Relaxed structures: Ni3C

The amount of Ta in Ni3C was varied, by putting it in place of one Ni atom in cells of 32 and 8 atoms. In each cell the atoms and the lattice relaxed.

Ni3C (R-3c), relaxed in r2SCAN+SOC:
{"group": "R-3c", "cell": {"a": 4.551, "c": 12.825}, "sites": [["C", "6b", 0, 0, 0], ["Ni", "18e", 0, 0.3274, 0.75]]}

Ta substituting for Ni in Ni3C (R-3c), 4.17% Ta, relaxed in r2SCAN:
32
Lattice="-4.5827 2.6283 -4.284 -4.5827 -2.6283 4.284 0 5.3461 4.3388" pbc="T T T"
C -4.59 5.296 -2.092
Ni -3.845 1.286 -1.117
Ni -6.089 2.655 -1.042
Ni -3.813 3.947 -1.049
C -6.863 4.004 0.037
C -2.296 3.968 0.039
Ni -7.679 -0.008 1.105
Ni -3.05 0.042 1.068
Ta -5.502 1.337 1.085
Ni -0.761 1.337 1.085
Ni -3.05 2.631 1.102
Ni -7.679 2.681 1.064
Ni -5.335 4.067 1.123
Ni -3.07 5.309 1.117
Ni -5.363 6.65 1.104
C -2.296 -1.295 2.13
C -4.534 2.782 2.263
Ni -3.813 -1.274 3.219
Ni -6.089 0.018 3.212
Ni -6.143 5.303 3.222
Ni -3.845 1.387 3.286
Ni -6.143 2.716 3.287
Ni -1.515 2.685 3.253
Ni -8.376 4.01 3.254
Ni -3.641 4.01 3.254
Ni -1.515 5.334 3.256
C -4.534 5.237 4.245
Ni -5.363 1.369 5.404
Ni -3.07 2.71 5.391
Ni -5.335 3.952 5.385
C -6.863 4.015 6.471
C -4.59 2.723 8.6

Ta substituting for Ni in Ni3C (R-3c), 4.17% Ta, relaxed in PBEsol:
32
Lattice="-4.5639 2.613 -4.2741 -4.5639 -2.613 4.2741 0 5.3208 4.3323" pbc="T T T"
C -4.575 5.267 -2.084
Ni -3.828 1.287 -1.112
Ni -6.063 2.645 -1.049
Ni -3.799 3.926 -1.043
C -6.832 3.976 0.042
C -2.284 3.953 0.039
Ni -7.654 -0.002 1.101
Ni -3.036 0.042 1.066
Ta -5.483 1.33 1.083
Ni -0.766 1.33 1.083
Ni -3.036 2.619 1.1
Ni -7.654 2.662 1.065
Ni -5.307 4.047 1.123
Ni -3.056 5.287 1.115
Ni -5.339 6.612 1.103
C -2.284 -1.292 2.127
C -4.514 2.765 2.257
Ni -3.799 -1.266 3.209
Ni -6.063 0.015 3.216
Ni -8.343 3.991 3.249
Ni -3.627 3.991 3.249
Ni -6.114 5.272 3.22
Ni -1.512 5.306 3.248
Ni -3.828 1.374 3.278
Ni -6.114 2.709 3.279
Ni -1.512 2.675 3.25
C -4.514 5.216 4.241
Ni -5.339 1.369 5.395
Ni -3.056 2.694 5.383
Ni -5.307 3.934 5.375
C -6.832 4.005 6.456
C -4.575 2.714 8.582

Ta substituting for Ni in Ni3C (R-3c), 4.17% Ta, relaxed in r2SCAN+SOC:
32
Lattice="-4.583 2.6295 -4.2837 -4.583 -2.6295 4.2837 0 5.3456 4.3366" pbc="T T T"
C -4.589 5.297 -2.093
Ni -3.846 1.287 -1.116
Ni -6.09 2.655 -1.041
Ni -3.814 3.948 -1.05
C -6.865 4.006 0.035
C -2.296 3.968 0.038
Ni -7.678 -0.009 1.104
Ni -3.05 0.042 1.068
Ta -5.501 1.336 1.084
Ni -0.761 1.336 1.084
Ni -3.05 2.631 1.101
Ni -7.678 2.682 1.064
Ni -5.337 4.066 1.123
Ni -3.071 5.307 1.116
Ni -5.363 6.651 1.102
C -2.296 -1.295 2.13
C -4.534 2.782 2.262
Ni -3.814 -1.275 3.218
Ni -6.09 0.018 3.209
Ni -6.144 5.304 3.22
Ni -3.846 1.386 3.285
Ni -6.144 2.714 3.285
Ni -1.514 2.685 3.251
Ni -8.375 4.009 3.252
Ni -3.641 4.009 3.252
Ni -1.514 5.333 3.254
C -4.534 5.236 4.243
Ni -5.363 1.367 5.403
Ni -3.071 2.711 5.389
Ni -5.337 3.953 5.382
C -6.865 4.012 6.469
C -4.589 2.722 8.598

Ta substituting for Ni in Ni3C (R-3c), 4.17% Ta, relaxed in HSE06:
32
Lattice="-4.5839 2.6359 -4.2611 -4.5839 -2.6359 4.2611 0 5.3483 4.3073" pbc="T T T"
C -4.59 5.309 -2.084
Ni -3.84 1.28 -1.116
Ni -6.101 2.659 -1.04
Ni -3.801 3.977 -1.048
C -2.299 3.973 0.04
Ni -7.681 -0.021 1.1
Ni -3.065 0.03 1.061
Ta -5.525 1.337 1.077
Ni -0.734 1.337 1.077
Ni -3.065 2.644 1.092
Ni -7.681 2.695 1.054
Ni -5.337 4.027 1.101
Ni -3.057 5.314 1.108
Ni -5.377 6.67 1.09
C -2.299 -1.299 2.114
C -2.284 6.645 2.17
C -4.528 2.767 2.269
Ni -3.801 -1.303 3.202
Ni -6.101 0.015 3.194
Ni -1.515 2.665 3.219
Ni -8.387 4.011 3.23
Ni -3.656 4.011 3.23
Ni -6.132 5.32 3.193
Ni -1.515 5.357 3.242
Ni -3.84 1.394 3.27
Ni -6.132 2.703 3.268
C -4.528 5.255 4.192
C -2.284 1.378 4.29
Ni -5.377 1.352 5.371
Ni -3.057 2.708 5.353
Ni -5.337 3.995 5.36
C -4.59 2.713 8.545

Ta substituting for Ni in Ni3C (R-3c), 16.7% Ta, relaxed in r2SCAN:
8
Lattice="2.2758 -4.0868 -0.0791 -2.2758 -4.0868 -0.0791 0 2.6398 -4.4586" pbc="T T T"
Ta -0.896 -4.15 -3.463
Ni 1.436 -2.839 -3.54
Ni -0.84 -1.375 -3.306
C 0.045 -2.656 -2.24
Ni 0.801 -4.076 -1.282
Ni 0.883 -1.383 -1.154
Ni -1.475 -2.778 -1.106
C 0.045 -0.111 -0.068

Ta substituting for Ni in Ni3C (R-3c), 16.7% Ta, relaxed in PBEsol:
8
Lattice="2.2767 -4.0569 -0.0939 -2.2767 -4.0569 -0.0939 0 2.6037 -4.4238" pbc="T T T"
Ta -0.891 -4.133 -3.459
Ni 1.438 -2.832 -3.522
Ni -0.838 -1.376 -3.302
C 0.05 -2.646 -2.238
Ni 0.795 -4.064 -1.273
Ni 0.879 -1.378 -1.153
Ni -1.482 -2.748 -1.127
C 0.05 -0.109 -0.068

Ta substituting for Ni in Ni3C (R-3c), 16.7% Ta, relaxed in r2SCAN+SOC:
8
Lattice="2.276 -4.0857 -0.078 -2.276 -4.0857 -0.078 0 2.6402 -4.4583" pbc="T T T"
Ta -0.896 -4.148 -3.461
Ni 1.437 -2.837 -3.537
Ni -0.839 -1.374 -3.306
C 0.045 -2.655 -2.24
Ni 0.8 -4.074 -1.279
Ni 0.883 -1.383 -1.154
Ni -1.476 -2.777 -1.106
C 0.045 -0.111 -0.068

Ta substituting for Ni in Ni3C (R-3c), 16.7% Ta, relaxed in HSE06:
8
Lattice="2.2449 -4.0744 -0.0162 -2.2449 -4.0744 -0.0162 0 2.7022 -4.5525" pbc="T T T"
Ni 1.394 -2.737 -3.543
Ta -0.924 -4.085 -3.439
Ni -0.851 -1.358 -3.319
C 0.032 -2.612 -2.207
Ni 0.83 -4.015 -1.288
Ni 0.901 -1.362 -1.146
Ni -1.415 -2.783 -1.021
C 0.032 -0.111 -0.085
